Relaxed structures: Be2Fe

Films of Be2Fe with (10-10) faces were cut to different thicknesses. Each has the bulk's composition, and bare surfaces. The in-plane lattice was held at the bulk's, and all atoms relaxed.

Be2Fe (P63/mmc), spin-polarized, relaxed in PBEsol (Quantum ESPRESSO):
{"group": "P6_3/mmc", "cell": {"a": 4.134, "c": 6.725}, "sites": [["Be", "2a", 0, 0, 0], ["Be", "6h", 0.1706, 0.3413, 0.75], ["Fe", "4f", "1/3", "2/3", 0.0618]]}

The (10-10) surface of Be2Fe (P63/mmc), 3.6 Å film, spin-polarized, relaxed in PBEsol (Quantum ESPRESSO):
12
Lattice="4.134 0 0 0 6.7246 0 0 0 15.4565" pbc="T T F"
Be 2.067 1.681 6.466
Fe 0 0.469 6.689
Fe 0 2.893 6.689
Be 0.998 5.043 7.044
Be 3.136 5.043 7.044
Be 2.067 0 7.728
Be 2.067 3.362 7.728
Be 0.998 1.681 8.412
Be 3.136 1.681 8.412
Fe 0 3.831 8.767
Fe 0 6.256 8.767
Be 2.067 5.043 8.991

The (10-10) surface of Be2Fe (P63/mmc), 7.2 Å film, spin-polarized, relaxed in PBEsol (Quantum ESPRESSO):
24
Lattice="4.134 0 0 0 6.7246 0 0 0 19.0545" pbc="T T F"
Be 2.067 1.681 6.42
Fe 0 0.484 6.693
Fe 0 2.878 6.693
Be 0.981 5.043 7.092
Be 3.153 5.043 7.092
Be 2.067 3.369 7.724
Be 2.067 6.718 7.724
Be 1.021 1.681 8.393
Be 3.113 1.681 8.393
Fe 0 3.773 8.923
Be 2.067 5.043 8.903
Fe 0 6.314 8.923
Fe 2.067 0.411 10.131
Fe 2.067 2.952 10.131
Be 0 1.681 10.151
Be 1.046 5.043 10.662
Be 3.088 5.043 10.662
Be 0 0.007 11.33
Be 0 3.355 11.33
Be 1.086 1.681 11.963
Be 3.048 1.681 11.963
Fe 2.067 3.846 12.362
Fe 2.067 6.241 12.362
Be 0 5.043 12.634

The (10-10) surface of Be2Fe (P63/mmc), 10.8 Å film, spin-polarized, relaxed in PBEsol (Quantum ESPRESSO):
36
Lattice="4.134 0 0 0 6.7246 0 0 0 22.6524" pbc="T T F"
Be 2.067 1.681 6.423
Fe 0 0.481 6.697
Fe 0 2.881 6.697
Be 0.981 5.043 7.104
Be 3.153 5.043 7.104
Be 2.067 3.374 7.732
Be 2.067 6.713 7.732
Be 1.021 1.681 8.386
Be 3.113 1.681 8.386
Fe 0 3.77 8.931
Be 2.067 5.043 8.933
Fe 0 6.317 8.931
Fe 2.067 0.424 10.136
Be 0 1.681 10.128
Fe 2.067 2.938 10.136
Be 1.057 5.043 10.699
Be 3.077 5.043 10.699
Be 0 0 11.326
Be 0 3.362 11.326
Be 1.057 1.681 11.954
Be 3.077 1.681 11.954
Fe 2.067 3.786 12.516
Be 0 5.043 12.524
Fe 2.067 6.301 12.516
Fe 0 0.407 13.722
Be 2.067 1.681 13.72
Fe 0 2.955 13.722
Be 1.021 5.043 14.266
Be 3.113 5.043 14.266
Be 2.067 0.012 14.921
Be 2.067 3.351 14.921
Be 0.981 1.681 15.549
Be 3.153 1.681 15.549
Fe 0 3.844 15.955
Fe 0 6.243 15.955
Be 2.067 5.043 16.229
